Relaxed structures: W3MoS2Se6

In W3MoS2Se6, every Mo atom was replaced by Ti, V or Ta. Each began in the structure of W3MoS2Se6, and the atoms and the lattice relaxed within its symmetry.

W3VS2Se6 (Pm), relaxed in PBE+D3(BJ) (VASP):
{"group": "Pm", "cell": {"a": 5.632, "b": 3.251, "c": 12.497, "beta": 90.02}, "sites": [["S", "1b", 0.1756, 0.5, 0.8713], ["S", "1b", 0.8322, 0.5, 0.3738], ["Se", "1a", 0.3319, 0, 0.1166], ["Se", "1a", 0.333, 0, 0.3871], ["Se", "1a", 0.6597, 0, 0.8843], ["Se", "1a", 0.6614, 0, 0.623], ["Se", "1b", 0.1738, 0.5, 0.6192], ["Se", "1b", 0.8328, 0.5, 0.1141], ["V", "1a", 0.3236, 0, 0.7534], ["W", "1a", 0.6689, 0, 0.2514], ["W", "1b", 0.1627, 0.5, 0.2518], ["W", "1b", 0.8444, 0.5, 0.7541]]}

W3TaS2Se6 (Pm), relaxed in PBE+D3(BJ) (VASP):
{"group": "Pm", "cell": {"a": 5.694, "b": 3.288, "c": 12.556, "beta": 90.04}, "sites": [["S", "1b", 0.1621, 0.5, 0.123], ["S", "1b", 0.8345, 0.5, 0.6276], ["Se", "1a", 0.3351, 0, 0.8814], ["Se", "1a", 0.3355, 0, 0.6145], ["Se", "1a", 0.6678, 0, 0.1133], ["Se", "1a", 0.6679, 0, 0.3801], ["Se", "1b", 0.1624, 0.5, 0.386], ["Se", "1b", 0.8356, 0.5, 0.8841], ["Ta", "1a", 0.3229, 0, 0.2466], ["W", "1a", 0.672, 0, 0.7484], ["W", "1b", 0.165, 0.5, 0.748], ["W", "1b", 0.8392, 0.5, 0.2468]]}
